Relaxed structures: Cu

Hydrostatic pressure was applied to Cu. The atoms and the lattice relaxed at each pressure.

Cu (Fm-3m), at 1.5 GPa, relaxed in LDA (Quantum ESPRESSO):
{"group": "Fm-3m", "cell": {"a": 3.507}, "sites": [["Cu", "4a", 0, 0, 0]]}

Cu (Fm-3m), at 1.5 GPa, relaxed in LAK (VASP):
{"group": "Fm-3m", "cell": {"a": 3.638}, "sites": [["Cu", "4a", 0, 0, 0]]}

Cu (Fm-3m), at 1.5 GPa, relaxed in BLYP (SIESTA):
{"group": "Fm-3m", "cell": {"a": 3.661}, "sites": [["Cu", "4a", 0, 0, 0]]}

Cu (Fm-3m), at 3 GPa, relaxed in LDA (Quantum ESPRESSO):
{"group": "Fm-3m", "cell": {"a": 3.499}, "sites": [["Cu", "4a", 0, 0, 0]]}

Cu (Fm-3m), at 3 GPa, relaxed in LAK (VASP):
{"group": "Fm-3m", "cell": {"a": 3.626}, "sites": [["Cu", "4a", 0, 0, 0]]}

Cu (Fm-3m), at 3 GPa, relaxed in BLYP (SIESTA):
{"group": "Fm-3m", "cell": {"a": 3.646}, "sites": [["Cu", "4a", 0, 0, 0]]}

Cu (Fm-3m), at 6 GPa, relaxed in LDA (Quantum ESPRESSO):
{"group": "Fm-3m", "cell": {"a": 3.483}, "sites": [["Cu", "4a", 0, 0, 0]]}

Cu (Fm-3m), at 6 GPa, relaxed in LAK (VASP):
{"group": "Fm-3m", "cell": {"a": 3.603}, "sites": [["Cu", "4a", 0, 0, 0]]}

Cu (Fm-3m), at 6 GPa, relaxed in BLYP (SIESTA):
{"group": "Fm-3m", "cell": {"a": 3.62}, "sites": [["Cu", "4a", 0, 0, 0]]}
